Relaxed structures: MoCoB

Biaxial strain was applied to MoCoB in the (010) plane. Positive strain is tensile. The atoms and the rest of the lattice relaxed, so that the only stress is the imposed one.

MoCoB (Pnma), relaxed in PBE (VASP):
{"group": "Pnma", "cell": {"a": 5.739, "b": 3.239, "c": 6.606}, "sites": [["B", "4c", 0.2283, 0.75, 0.6252], ["Co", "4c", 0.1436, 0.25, 0.4426], ["Mo", "4c", 0.0276, 0.25, 0.826]]}

MoCoB (Pnma), relaxed in LAK (VASP):
{"group": "Pnma", "cell": {"a": 5.772, "b": 3.253, "c": 6.637}, "sites": [["B", "4c", 0.2264, 0.75, 0.6252], ["Co", "4c", 0.1429, 0.25, 0.4419], ["Mo", "4c", 0.0265, 0.25, 0.8267]]}

MoCoB (Pnma), -1% biaxial strain in the (010) plane, relaxed in PBE (VASP):
{"group": "Pnma", "cell": {"a": 5.682, "b": 3.27, "c": 6.54}, "sites": [["B", "4c", 0.2285, 0.75, 0.6247], ["Co", "4c", 0.143, 0.25, 0.4423], ["Mo", "4c", 0.0273, 0.25, 0.8253]]}

MoCoB (Pnma), -1% biaxial strain in the (010) plane, relaxed in LAK (VASP):
{"group": "Pnma", "cell": {"a": 5.712, "b": 3.285, "c": 6.569}, "sites": [["B", "4c", 0.2268, 0.75, 0.6246], ["Co", "4c", 0.1424, 0.25, 0.4415], ["Mo", "4c", 0.026, 0.25, 0.8258]]}

MoCoB (Pnma), -0.5% biaxial strain in the (010) plane, relaxed in PBE (VASP):
{"group": "Pnma", "cell": {"a": 5.711, "b": 3.255, "c": 6.574}, "sites": [["B", "4c", 0.2284, 0.75, 0.6249], ["Co", "4c", 0.1433, 0.25, 0.4425], ["Mo", "4c", 0.0275, 0.25, 0.8257]]}

MoCoB (Pnma), -0.5% biaxial strain in the (010) plane, relaxed in LAK (VASP):
{"group": "Pnma", "cell": {"a": 5.741, "b": 3.27, "c": 6.602}, "sites": [["B", "4c", 0.2266, 0.75, 0.6249], ["Co", "4c", 0.1426, 0.25, 0.4417], ["Mo", "4c", 0.0263, 0.25, 0.8262]]}

MoCoB (Pnma), +0.5% biaxial strain in the (010) plane, relaxed in PBE (VASP):
{"group": "Pnma", "cell": {"a": 5.768, "b": 3.224, "c": 6.64}, "sites": [["B", "4c", 0.2282, 0.75, 0.6254], ["Co", "4c", 0.1439, 0.25, 0.4428], ["Mo", "4c", 0.0277, 0.25, 0.8264]]}

MoCoB (Pnma), +0.5% biaxial strain in the (010) plane, relaxed in LAK (VASP):
{"group": "Pnma", "cell": {"a": 5.799, "b": 3.239, "c": 6.668}, "sites": [["B", "4c", 0.2262, 0.75, 0.6255], ["Co", "4c", 0.1432, 0.25, 0.442], ["Mo", "4c", 0.0267, 0.25, 0.8271]]}

MoCoB (Pnma), +1% biaxial strain in the (010) plane, relaxed in PBE (VASP):
{"group": "Pnma", "cell": {"a": 5.797, "b": 3.209, "c": 6.673}, "sites": [["B", "4c", 0.2281, 0.75, 0.6256], ["Co", "4c", 0.1443, 0.25, 0.443], ["Mo", "4c", 0.0278, 0.25, 0.8267]]}

MoCoB (Pnma), +1% biaxial strain in the (010) plane, relaxed in LAK (VASP):
{"group": "Pnma", "cell": {"a": 5.828, "b": 3.224, "c": 6.702}, "sites": [["B", "4c", 0.226, 0.75, 0.6257], ["Co", "4c", 0.1435, 0.25, 0.4422], ["Mo", "4c", 0.0268, 0.25, 0.8275]]}

MoCoB (Pnma), +1% biaxial strain in the (010) plane, other dimensions held, relaxed in PBE (VASP):
{"group": "Pnma", "cell": {"a": 5.797, "b": 3.239, "c": 6.673}, "sites": [["B", "4c", 0.2281, 0.75, 0.6253], ["Co", "4c", 0.144, 0.25, 0.443], ["Mo", "4c", 0.0277, 0.25, 0.8264]]}

MoCoB (Pnma), +1% biaxial strain in the (010) plane, other dimensions held, relaxed in LAK (VASP):
{"group": "Pnma", "cell": {"a": 5.828, "b": 3.255, "c": 6.702}, "sites": [["B", "4c", 0.226, 0.75, 0.6254], ["Co", "4c", 0.1432, 0.25, 0.4422], ["Mo", "4c", 0.0266, 0.25, 0.8271]]}
